Relaxed structures: GaAlPSb

In GaAlPSb, one Sb atom in 8 (site 2 of 2) was replaced by Ge or Se. All runs used one cell of 32 atoms, in which the atoms and the lattice relaxed.

GaAlPSb (Pm), relaxed in r2SCAN:
{"group": "Pm", "cell": {"a": 5.778, "b": 4.103, "c": 8.237, "beta": 90.05}, "sites": [["Al", "1b", 0.4718, 0.5, 0.7734], ["Al", "1b", 0.5257, 0.5, 0.2309], ["Ga", "1a", 0.0228, 0, 0.0179], ["Ga", "1a", 0.9749, 0, 0.4778], ["P", "1a", 0.7507, 0, 0.2361], ["P", "1b", 0.2506, 0.5, 0.0149], ["Sb", "1a", 0.7519, 0, 0.7584], ["Sb", "1b", 0.2516, 0.5, 0.4905]]}

GaAlPSb (Pm), relaxed in r2SCAN+rVV10:
{"group": "Pm", "cell": {"a": 5.759, "b": 4.09, "c": 8.213, "beta": 90.05}, "sites": [["Al", "1b", 0.4714, 0.5, 0.7735], ["Al", "1b", 0.526, 0.5, 0.2309], ["Ga", "1a", 0.0231, 0, 0.0179], ["Ga", "1a", 0.9746, 0, 0.4777], ["P", "1a", 0.7507, 0, 0.2359], ["P", "1b", 0.2502, 0.5, 0.0152], ["Sb", "1a", 0.7524, 0, 0.7584], ["Sb", "1b", 0.2517, 0.5, 0.4905]]}

Ge substituting for Sb (site 2 of 2) in GaAlPSb (Pm), 1 in 8, relaxed in r2SCAN:
32
Lattice="5.805 8.0566 0.0027 5.805 -8.0566 0.0027 5.8012 0 -8.2178" pbc="T T T"
P 10.143 -6.042 -8.121
Ga 11.486 -4.038 -8.063
P 10.147 -2.014 -8.084
Ga 11.479 0.011 -8.062
Ga 17.291 0.009 -8.06
P 10.14 2.014 -8.067
Ga 11.479 4.017 -8.062
P 10.147 6.042 -8.084
P 13.061 -4.039 -6.271
Al 8.547 -2.019 -6.306
Al 14.352 -2.009 -6.303
P 7.256 0.011 -6.274
P 13.033 0.01 -6.259
Al 14.36 2.014 -6.342
P 13.033 4.018 -6.259
Al 8.637 2.014 -6.198
Ga 5.984 -0.019 -4.288
Ga 11.684 0.168 -4.302
Ga 11.684 3.86 -4.302
Ga 5.984 4.047 -4.288
Sb 10.131 -6.042 -4.184
Sb 10.144 -1.975 -4.178
Ge 10.093 2.014 -4.189
Sb 10.144 6.004 -4.178
Sb 7.204 -4.032 -2.013
Sb 7.245 0.029 -1.982
Sb 13.009 0.004 -2.011
Al 9.002 2.014 -1.986
Sb 7.245 3.999 -1.982
Al 3.083 -2.013 -1.861
Al 8.888 -2.016 -1.858
Al 3.083 2.014 -1.841

Ge substituting for Sb (site 2 of 2) in GaAlPSb (Pm), 1 in 8, relaxed in PBEsol:
32
Lattice="5.7893 8.0256 0.0028 5.7893 -8.0256 0.0028 5.7854 0 -8.1963" pbc="T T T"
P 10.121 -6.019 -8.091
P 10.124 -2.006 -8.057
P 10.124 6.019 -8.057
Ga 11.453 -4.021 -8.042
Ga 11.445 0.011 -8.041
Ga 17.242 0.008 -8.039
P 10.115 2.006 -8.04
Ga 11.445 4.002 -8.041
P 13.025 -4.025 -6.26
Al 8.523 -2.011 -6.289
Al 14.312 -2.002 -6.286
P 7.235 0.012 -6.263
Al 14.318 2.006 -6.326
P 12.997 0.008 -6.247
Al 8.608 2.006 -6.184
P 12.997 4.005 -6.247
Ga 5.971 -0.018 -4.279
Ga 11.654 0.17 -4.297
Ga 11.654 3.843 -4.297
Ga 5.971 4.031 -4.279
Sb 10.1 -6.019 -4.173
Sb 10.119 -1.966 -4.167
Ge 10.061 2.006 -4.18
Sb 10.119 5.979 -4.167
Sb 7.178 -4.016 -2.011
Sb 7.222 0.034 -1.975
Sb 12.967 0.003 -2.008
Al 8.988 2.006 -1.973
Sb 7.222 3.979 -1.975
Al 3.078 -2.005 -1.852
Al 8.867 -2.007 -1.849
Al 3.077 2.006 -1.833

Ge substituting for Sb (site 2 of 2) in GaAlPSb (Pm), 1 in 8, relaxed in r2SCAN+rVV10:
32
Lattice="5.7892 8.027 0.003 5.7892 -8.027 0.003 5.7851 0 -8.1943" pbc="T T T"
P 10.117 -6.02 -8.095
P 10.121 -2.007 -8.058
P 10.121 6.02 -8.058
Ga 11.454 -4.023 -8.04
Ga 11.446 0.011 -8.039
Ga 17.243 0.009 -8.037
P 10.113 2.007 -8.041
Ga 11.446 4.003 -8.039
P 13.025 -4.025 -6.255
Al 8.523 -2.012 -6.287
Al 14.312 -2.002 -6.284
P 7.236 0.012 -6.258
Al 14.32 2.007 -6.324
P 12.997 0.009 -6.242
Al 8.612 2.007 -6.179
P 12.997 4.004 -6.242
Ga 5.969 -0.019 -4.276
Ga 11.653 0.169 -4.291
Ga 11.653 3.845 -4.291
Ga 5.969 4.033 -4.276
Sb 10.102 -6.02 -4.172
Sb 10.117 -1.967 -4.166
Ge 10.064 2.007 -4.177
Sb 10.117 5.981 -4.166
Sb 7.181 -4.017 -2.009
Sb 7.222 0.03 -1.976
Sb 12.97 0.004 -2.006
Al 8.981 2.007 -1.979
Sb 7.222 3.984 -1.976
Al 3.077 -2.005 -1.854
Al 8.866 -2.008 -1.851
Al 3.076 2.007 -1.835

Se substituting for Sb (site 2 of 2) in GaAlPSb (Pm), 1 in 8, relaxed in r2SCAN:
32
Lattice="5.7362 8.2406 -0.005 5.7362 -8.2406 -0.005 5.7434 0 -8.1889" pbc="T T T"
P 10.048 -6.18 -8.124
P 10.059 -2.065 -8.062
Ga 11.328 0.005 -8.053
Ga 11.328 4.115 -8.053
P 10.059 6.186 -8.062
Ga 11.329 -4.136 -8.028
Ga 17.065 0.016 -8.033
P 10.061 2.06 -8.029
Al 8.44 -2.064 -6.318
Al 14.176 -2.056 -6.323
P 12.899 0.023 -6.263
Al 8.482 2.06 -6.267
Al 14.196 2.06 -6.347
P 12.899 4.097 -6.263
P 12.937 -4.134 -6.244
P 7.201 0.014 -6.239
Ga 5.884 -4.12 -4.27
Ga 5.884 -0.016 -4.278
Ga 11.62 0 -4.275
Ga 5.884 4.137 -4.278
Sb 10.033 -6.18 -4.188
Sb 10.008 -2.039 -4.18
Se 10.038 2.06 -4.199
Sb 10.008 6.16 -4.18
Sb 7.155 -4.144 -1.964
Sb 1.419 0.024 -1.959
Sb 7.184 0.006 -1.992
Sb 7.184 4.114 -1.992
Al 8.789 2.06 -1.948
Al 3.022 -2.055 -1.844
Al 8.758 -2.066 -1.849
Al 3.047 2.06 -1.835

Se substituting for Sb (site 2 of 2) in GaAlPSb (Pm), 1 in 8, relaxed in PBEsol:
32
Lattice="5.7192 8.214 -0.0056 5.7192 -8.214 -0.0056 5.7273 0 -8.1611" pbc="T T T"
P 10.025 -6.16 -8.097
Ga 11.294 -4.124 -7.998
P 10.04 -2.059 -8.028
Ga 11.293 0.006 -8.025
Ga 17.014 0.017 -8.003
P 10.04 2.053 -7.997
Ga 11.293 4.101 -8.025
P 10.04 6.166 -8.028
Al 8.408 -2.06 -6.301
Al 14.127 -2.047 -6.306
Al 14.151 2.053 -6.332
P 12.9 -4.12 -6.227
P 7.181 0.013 -6.222
P 12.861 0.024 -6.246
Al 8.456 2.053 -6.245
P 12.861 4.083 -6.246
Ga 5.864 -4.111 -4.258
Ga 5.868 -0.021 -4.267
Ga 11.583 0.004 -4.263
Ga 5.868 4.128 -4.267
Sb 10.004 -6.16 -4.178
Sb 9.972 -2.032 -4.168
Se 10.016 2.053 -4.189
Sb 9.972 6.139 -4.168
Sb 7.13 -4.131 -1.955
Sb 7.159 0.005 -1.983
Sb 7.159 4.102 -1.983
Sb 1.411 0.024 -1.95
Al 8.769 2.053 -1.948
Al 8.737 -2.06 -1.838
Al 3.018 -2.047 -1.832
Al 3.043 2.053 -1.827

Se substituting for Sb (site 2 of 2) in GaAlPSb (Pm), 1 in 8, relaxed in r2SCAN+rVV10:
32
Lattice="5.7145 8.2139 -0.0049 5.7145 -8.2139 -0.0049 5.7215 0 -8.1658" pbc="T T T"
P 10.012 -6.16 -8.101
Ga 11.285 -4.123 -8.003
P 10.024 -2.059 -8.037
Ga 11.285 0.005 -8.032
Ga 17 0.016 -8.008
P 10.025 2.053 -8.004
Ga 11.285 4.102 -8.032
P 10.024 6.166 -8.037
Al 8.405 -2.059 -6.3
Al 14.119 -2.048 -6.305
Al 14.14 2.053 -6.33
P 12.889 -4.121 -6.227
P 7.175 0.014 -6.222
P 12.849 0.024 -6.246
Al 8.45 2.053 -6.247
P 12.849 4.083 -6.246
Ga 5.861 -4.109 -4.258
Ga 5.862 -0.018 -4.267
Ga 11.576 0.002 -4.263
Ga 5.862 4.125 -4.267
Sb 9.995 -6.16 -4.177
Sb 9.968 -2.032 -4.168
Se 10.003 2.053 -4.189
Sb 9.968 6.139 -4.168
Sb 7.124 -4.131 -1.958
Sb 1.41 0.024 -1.953
Sb 7.155 0.006 -1.986
Sb 7.155 4.101 -1.986
Al 8.76 2.053 -1.947
Al 8.727 -2.06 -1.843
Al 3.012 -2.047 -1.838
Al 3.038 2.053 -1.83
